Computed properties of TaWMo2P4 (Amm2)

The starting structure is that of MoP (P-6m2), with 1/4 of the Mo replaced by W and 1/4 of the Mo replaced by Ta in one ordered arrangement.

r2SCAN: meta-GGA DFT (VASP), gave the structure
PBEsol: plane-wave DFT (VASP), relaxed for itself
MACE-MPA-0: machine-learned potential, relaxed for itself

Computing times, on virtual CPUs of a shared server
Method | k-points | One run
r2SCAN (VASP) | 11×6×6 | not given
r2SCAN (GPAW) | 11×6×6 | 3.6 min on 8 CPUs
PBEsol (VASP) | 11×6×6 | not given
MS2 (VASP) | 11×6×6 | not given
MACE-MPA-0 | n/a | under 1 s on 1 CPU
One run is the wall time to compute the 8-atom cell from scratch, at fixed geometry with those k-points, plus any analysis of its bands, orbitals and charges, which differs between methods.

The density of states is a broadened average over interpolated bands, and can be 20% or more from the value at the Fermi level itself. The formation energy's elemental references include orthorhombic P. The k-mesh alone can make changes of about 3% in the density of states, so its trend here is hardly resolved.

The crystal is orthorhombic (Amm2). Its primitive cell in POSCAR format:
TaWMo2P4
1.0
3.2528 0 0
0 3.2188 5.6458
0 -3.2188 5.6458
P Mo Ta W
4 2 1 1
Direct
0 0.0801 0.5895
0.5 0.8304 0.3331
0 0.5895 0.0801
0.5 0.3331 0.8304
0.5 0.7493 0.7493
0 0.5005 0.5005
0.5 0.2489 0.2489
0 0.0016 0.0016

At 0 K, PBEsol finds no imaginary vibration at the zone centre.

Property | Method and value
Formation energy (eV/atom) | r2SCAN gives −0.687, PBEsol gives −0.738, MACE-MPA-0 gives −0.644
Bulk modulus (GPa) | PBEsol gives 236, MACE-MPA-0 gives 240
Density of states within 0.4 eV of E_F (states/eV per atom) | r2SCAN gives 0.43, PBEsol gives 0.44
Shear modulus (GPa) | PBEsol gives 139, MACE-MPA-0 gives 140